Crystal record: Si3Ge2Sn (Imm2)

The starting structure is that of Ge (Fd-3m), with 1/2 of the Ge replaced by Si and 1/6 of the Ge replaced by Sn in one ordered arrangement.

How was it computed?
VASP relaxed the cell in PBEsol, with PBE PAW potentials (Si, Ge_d, Sn_d), a 520 eV cutoff, Gaussian smearing of 0.02 eV. That geometry also served for the hybrid HSE06 (VASP). A copy was also relaxed with the machine-learned potential PET-MAD-S 1.6.

Computing times, on virtual CPUs of a shared server
Method | k-points | One run
PBEsol (VASP) | 6×6×6 | 2.1 min on 1 CPU
r2SCAN (VASP) | 6×6×6 | 4.1 min on 1 CPU
HSE06 (VASP) | 3×3×3 | 5.1 min on 2 CPUs
PET-MAD-S 1.6 | n/a | under 1 s on 1 CPU
One run is the wall time to compute the 6-atom cell from scratch, at fixed geometry with those k-points, plus any analysis of its bands, orbitals and charges, which differs between methods.

The hardness isn't simulated, but is estimated as 0.151 times the shear modulus, by Teter's empirical rule. In tests on known covalent crystals, that was typically within 20% of the measured hardness, and at times 50% off. It leaves out the hardening of real samples by alloying, dopants and other defects.

Where are the atoms?
data_Si3Ge2Sn
_symmetry_space_group_name_H-M 'Imm2'
_symmetry_Int_Tables_number 44
_cell_length_a 4.023
_cell_length_b 4.026
_cell_length_c 17.093
_cell_angle_alpha 90
_cell_angle_beta 90
_cell_angle_gamma 90
loop_
_atom_site_label
_atom_site_fract_x
_atom_site_fract_y
_atom_site_fract_z
Si1 0 0 0.6592
Si2 0 0 0.3433
Si3 0 0.5 0.4184
Ge1 0 0 0.9976
Ge2 0 0.5 0.0806
Sn1 0.5 0 0.251

What is known of its stability?
At 0 K, PBEsol finds no imaginary vibration at the zone centre. In PBEsol it is unstable against its elements.

What does the calculation predict?
Property | PBEsol | HSE06 | PET-MAD-S 1.6
Band gap (eV) | 0.20 | 0.91 | n/a
Formation energy (eV/atom) | 0.084 | n/a | 0.081
Volume per atom (Å³) | 23.06 | n/a | 23.26
Bulk modulus (GPa) | 73 | n/a | 70
Vickers hardness estimate (GPa) | 7.3 | n/a | 6.1

The PBEsol gap is so narrow that the bands may be crossed or inverted.